Relaxed structures: ZrMoS4

In ZrMoS4, every S atom was replaced by Se or Te. Each began in the structure of ZrMoS4, and the atoms and the lattice relaxed within its symmetry.

ZrMoTe4 (P-6m2), relaxed in rev-vdW-DF2 (Quantum ESPRESSO):
{"group": "P-6m2", "cell": {"a": 3.714, "c": 13.957}, "sites": [["Mo", "1d", "1/3", "2/3", 0.5], ["Te", "2g", 0, 0, 0.3742], ["Te", "2h", "1/3", "2/3", 0.1381], ["Zr", "1a", 0, 0, 0]]}

ZrMoSe4 (P-6m2), held on the lattice of ZrMoS4, relaxed in rev-vdW-DF2 (Quantum ESPRESSO):
{"group": "P-6m2", "cell": {"a": 3.357, "c": 12.274}, "sites": [["Mo", "1d", "1/3", "2/3", 0.5], ["Se", "2g", 0, 0, 0.3668], ["Se", "2h", "1/3", "2/3", 0.1443], ["Zr", "1a", 0, 0, 0]]}
